Relaxed structures: Li21AlGa13

A second Al atom was put on Ga sites at different distances from the first, in Al-doped Li3Ga2. All runs used one cell of 35 atoms, in which the atoms and the lattice relaxed.

Li21AlGa13 (R3), relaxed in PBEsol (GPAW):
{"group": "R3", "cell": {"a": 11.501, "c": 13.816}, "sites": [["Al", "3a", 0, 0, 0.8023], ["Ga", "3a", 0, 0, 0.2019], ["Ga", "9b", 0.0471, 0.8095, 0.4663], ["Ga", "9b", 0.0479, 0.8085, 0.8669], ["Ga", "9b", 0.1424, 0.4288, 0.2001], ["Ga", "9b", 0.1433, 0.4295, 0.7997], ["Li", "3a", 0, 0, 0.004], ["Li", "3a", 0, 0, 0.4034], ["Li", "3a", 0, 0, 0.5949], ["Li", "9b", 0.0471, 0.8085, 0.0701], ["Li", "9b", 0.0473, 0.8105, 0.6668], ["Li", "9b", 0.0488, 0.8098, 0.2631], ["Li", "9b", 0.1393, 0.4244, 0.4025], ["Li", "9b", 0.1435, 0.4294, 0.5964], ["Li", "9b", 0.1451, 0.4288, 0.9994]]}

Li21Al2Ga12 (P-1), close pair, relaxed in PBEsol (GPAW):
{"group": "P-1", "cell": {"a": 8.093, "b": 8.094, "c": 8.097, "alpha": 90.77, "beta": 90.74, "gamma": 90.73}, "sites": [["Al", "2i", 0.0553, 0.128, 0.9102], ["Ga", "2i", 0.0865, 0.4412, 0.3725], ["Ga", "2i", 0.2013, 0.6982, 0.2012], ["Ga", "2i", 0.2304, 0.0144, 0.6549], ["Ga", "2i", 0.3452, 0.2731, 0.4868], ["Ga", "2i", 0.3712, 0.5858, 0.9432], ["Ga", "2i", 0.4861, 0.8422, 0.7718], ["Li", "1c", 0, 0.5, 0], ["Li", "2i", 0.0255, 0.812, 0.452], ["Li", "2i", 0.1202, 0.7604, 0.8275], ["Li", "2i", 0.1469, 0.0763, 0.2876], ["Li", "2i", 0.1689, 0.3883, 0.7356], ["Li", "2i", 0.2618, 0.3348, 0.119], ["Li", "2i", 0.2881, 0.6449, 0.5672], ["Li", "2i", 0.3138, 0.9506, 0.0273], ["Li", "2i", 0.4047, 0.9041, 0.4017], ["Li", "2i", 0.4249, 0.2159, 0.8572], ["Li", "2i", 0.4551, 0.5248, 0.3101]]}

Li21Al2Ga12 (P1), middle pair, relaxed in PBEsol (GPAW):
35
Lattice="2.1771 6.2836 -4.6125 -6.5309 -1.2572 -4.6131 -4.3536 5.027 4.613" pbc="T T T"
Al -4.358 5.031 -6.494
Li -6.561 3.739 -5.567
Li -2.135 3.796 -5.553
Li -4.354 7.592 -5.568
Li -6.52 6.276 -4.668
Li -4.34 2.521 -4.617
Li -2.192 6.301 -4.605
Li -6.52 1.243 -3.639
Li -4.361 5.031 -3.619
Li -0.003 5.025 -3.638
Li -6.54 8.793 -3.638
Ga -4.338 0 -2.765
Ga -6.528 3.752 -2.765
Ga -2.18 3.776 -2.763
Ga -8.721 7.532 -2.77
Ga -4.349 7.547 -2.765
Ga -0.01 7.547 -2.79
Al -6.531 6.28 -1.878
Ga -8.717 2.512 -1.842
Ga -4.349 2.511 -1.843
Ga -0.01 2.506 -1.842
Ga -2.172 6.287 -1.842
Ga -4.338 10.059 -1.843
Li -2.188 1.254 -0.968
Li -8.743 5.012 -0.955
Li -4.314 5.006 -0.956
Li -2.179 8.787 -0.968
Li -2.175 3.746 0.018
Li -6.532 3.807 0.007
Li -4.345 7.522 0.007
Li -4.364 2.519 0.973
Li -6.53 6.296 0.994
Li -2.158 6.281 0.974
Ga -4.35 5.033 1.823
Li -4.375 5.013 4.564

Li21Al2Ga12 (R-3), far pair, relaxed in PBEsol (GPAW):
{"group": "R-3", "cell": {"a": 11.518, "c": 13.841}, "sites": [["Al", "6c", 0, 0, 0.199], ["Ga", "18f", 0.0464, 0.8091, 0.4667], ["Ga", "18f", 0.0473, 0.8089, 0.8668], ["Li", "3a", 0, 0, 0], ["Li", "6c", 0, 0, 0.405], ["Li", "18f", 0.0468, 0.8092, 0.0703], ["Li", "18f", 0.0494, 0.8127, 0.6674], ["Li", "18f", 0.0495, 0.8064, 0.2642]]}
